Computed properties of Zr3V3Au2 (R32)

Zr3V3Au2 was derived from V3Au (Pm-3n) by replacing 50% of the V by Zr in an ordered pattern.

Structure relaxed by r2SCAN in our DFT code. Relaxed separately: the hybrid HSE06 (our DFT code), PBEsol (our DFT code) and the machine-learned potential PET-OMat-S.

Computing times, on virtual CPUs of a shared AMD EPYC server
Method | k-points | One run
r2SCAN (our DFT code) | 7×7×7 | 65 s on 1 CPU
PBEsol (our DFT code) | 7×7×7 | 48 s on 1 CPU
SCAN+rVV10 (VASP) | 7×7×7 | not given
r2SCAN+D3(BJ) (our DFT code) | 7×7×7 | 51 s on 1 CPU
HSE06 (our DFT code) | 6×6×6 | 2 min on 4 CPUs
PET-OMat-S | n/a | under 1 s on 1 CPU
One run is the wall time to compute the 8-atom cell from scratch, at fixed geometry with those k-points, plus any analysis of its bands, orbitals and charges, which differs between methods.

HSE06 tends to make a metal's bands too wide and its moments too large, so a GGA is often nearer to measurement. The density of states is a broadened average over interpolated bands, and can be 20% or more from the value at the Fermi level itself.

Property | r2SCAN | HSE06 | PBEsol | PET-OMat-S
Formation energy (eV/atom) | −0.169 | −0.140 | −0.186 | −0.144
Volume per atom (Å³) | 17.58 | 17.57 | 17.11 | 17.99
Bulk modulus (GPa) | n/a | n/a | 155 | 123
Density of states within 0.4 eV of E_F (states/eV per atom) | 0.93 | 0.55 | 1.03 | n/a
Shear modulus (GPa) | n/a | n/a | 66 | 54
Debye temperature from elasticity (K) | n/a | n/a | 332 | 304

It has no band gap in r2SCAN, and the states at the Fermi level are mainly V d. It has none in HSE06 either.

At 0 K, r2SCAN finds no imaginary vibration at the zone centre. Its r2SCAN energy of mixing from V3Au and Zr3Au in the Pm-3n structure is +60 meV/atom.

data_Zr3V3Au2
_symmetry_space_group_name_H-M 'R32'
_symmetry_Int_Tables_number 155
_cell_length_a 7.247
_cell_length_b 7.247
_cell_length_c 9.279
_cell_angle_alpha 90
_cell_angle_beta 90
_cell_angle_gamma 120
loop_
_atom_site_label
_atom_site_fract_x
_atom_site_fract_y
_atom_site_fract_z
Zr1 0 0.7377 0
V1 0 0.2221 0.5
Au1 0 0 0.2413